Relaxed structures: YCo4Ni8

One point defect at a time was put into YCo4Ni8: Y-on-Co antisite; Ni vacancy (14-fold site). The perfect cell has 26 atoms. Its lattice was held, and the atoms relaxed.

YCo4Ni8 (C2/m), spin-polarized, relaxed in r2SCAN:
{"group": "C2/m", "cell": {"a": 9.432, "b": 8.237, "c": 4.595, "beta": 119.15}, "sites": [["Co", "4e", 0.25, 0.25, 0], ["Co", "4f", 0.25, 0.25, 0.5], ["Ni", "4g", 0, 0.3567, 0], ["Ni", "4h", 0, 0.2246, 0.5], ["Ni", "4i", 0.1433, 0.5, 0.6434], ["Ni", "4i", 0.2247, 0, 0.7246], ["Y", "2a", 0, 0, 0]]}

A neutral Y-on-Co antisite in YCo4Ni8 (C2/m), 26-atom cell, spin-polarized, relaxed in r2SCAN:
26
Lattice="-4.1184 -4.1184 -2.2973 4.1184 -4.1184 -2.2973 -4.1184 -4.1184 6.8919" pbc="T T T"
Ni -1.809 -8.208 -2.227
Ni -0.076 -6.401 -2.17
Ni 1.116 -4.053 -2.018
Co -2.086 -6.077 -1.147
Y -2.059 -2.059 -1.149
Co 2.059 -2.059 -1.149
Co 2.015 -6.184 -1.012
Ni -2.944 -8.219 -0.016
Ni -4.122 -5.948 0.025
Y 0 0 0
Ni -0.015 -5.273 0.056
Ni -2.319 -4.155 0.143
Ni 0.093 -2.957 0.173
Co -2.059 -6.178 1.149
Ni -4.211 -9.399 2.124
Ni -1.8 -8.2 2.154
Ni -4.104 -7.083 2.242
Ni 0.003 -6.407 2.273
Y -4.118 -4.118 2.297
Ni -1.175 -4.136 2.313
Co -6.133 -6.171 3.309
Co -2.032 -6.278 3.444
Co -2.059 -2.059 3.446
Ni -5.235 -8.302 4.315
Ni -4.042 -5.955 4.468
Ni -2.309 -4.147 4.524

A neutral Y-on-Co antisite in YCo4Ni8 (C2/m), 26-atom cell, spin-polarized, relaxed in PBEsol:
26
Lattice="-4.0656 -4.0656 -2.2906 4.0656 -4.0656 -2.2906 -4.0656 -4.0656 6.8719" pbc="T T T"
Ni -1.754 -8.108 -2.238
Ni -0.065 -6.355 -2.177
Ni 1.104 -3.989 -2.018
Co -2.049 -6.011 -1.143
Y -2.033 -2.033 -1.145
Co 2.033 -2.033 -1.145
Co 1.999 -6.107 -1.022
Ni -2.9 -8.108 -0.012
Ni -4.068 -5.836 0.027
Ni -0.017 -5.214 0.037
Y 0 0 0
Ni -2.313 -4.101 0.131
Ni 0.098 -2.915 0.194
Co -2.033 -6.098 1.145
Ni -4.164 -9.282 2.097
Ni -1.752 -8.096 2.159
Ni -4.048 -6.983 2.254
Ni 0.002 -6.361 2.264
Y -4.066 -4.066 2.291
Ni -1.165 -4.089 2.303
Co -6.064 -6.09 3.313
Co -2.016 -6.186 3.433
Co -2.033 -2.033 3.436
Ni -5.169 -8.208 4.309
Ni -4 -5.842 4.467
Ni -2.311 -4.089 4.528

A neutral Ni vacancy (14-fold site) in YCo4Ni8 (C2/m), 26-atom cell, spin-polarized, relaxed in r2SCAN:
25
Lattice="-4.1184 -4.1184 -2.2973 4.1184 -4.1184 -2.2973 -4.1184 -4.1184 6.8919" pbc="T T T"
Ni -1.868 -8.226 -2.297
Ni -0.007 -6.366 -2.304
Ni 1.008 -4.118 -2.297
Y 4.102 -4.118 -2.297
Co 2.056 -6.16 -1.156
Co -2.024 -6.141 -1.148
Co -2.05 -2.072 -1.142
Ni -2.92 -8.237 0
Ni -4.104 -6.009 -0.008
Ni 0.014 -5.301 0.02
Ni -2.293 -4.115 0.022
Ni 0.011 -2.91 0.016
Co -2.034 -6.177 1.144
Co -6.153 -6.178 1.153
Ni -4.107 -9.445 2.282
Ni -1.868 -8.247 2.297
Ni -4.105 -7.054 2.277
Ni 0.015 -6.346 2.305
Y -4.087 -4.118 2.297
Ni -1.142 -4.118 2.297
Co -6.169 -10.283 3.439
Co -6.143 -6.214 3.445
Co -2.062 -6.195 3.453
Ni -4.125 -5.989 4.601
Ni -2.293 -4.122 4.573

A neutral Ni vacancy (14-fold site) in YCo4Ni8 (C2/m), 26-atom cell, spin-polarized, relaxed in PBEsol:
25
Lattice="-4.0656 -4.0656 -2.2906 4.0656 -4.0656 -2.2906 -4.0656 -4.0656 6.8719" pbc="T T T"
Ni -1.813 -8.14 -2.301
Ni -0.011 -6.366 -2.302
Y -4.047 -4.066 -2.291
Ni 1.017 -4.066 -2.291
Co 2.023 -6.089 -1.154
Co 2.029 -2.054 -1.155
Co -2.006 -6.096 -1.149
Ni -2.875 -8.131 0
Ni -4.055 -5.851 -0.01
Ni 0.008 -5.243 0.021
Ni -2.254 -4.063 -0.002
Ni 0.004 -2.879 0.021
Co -2.015 -6.094 1.14
Co -6.08 -6.103 1.15
Ni -4.061 -9.318 2.27
Ni -1.813 -8.123 2.301
Ni -4.057 -6.953 2.269
Ni 0.01 -6.346 2.301
Y -4.045 -4.066 2.291
Ni -1.157 -4.066 2.291
Co -2.037 -10.143 3.446
Co -6.071 -6.101 3.439
Co -2.043 -6.108 3.444
Ni -4.077 -5.831 4.593
Ni -2.254 -4.068 4.583
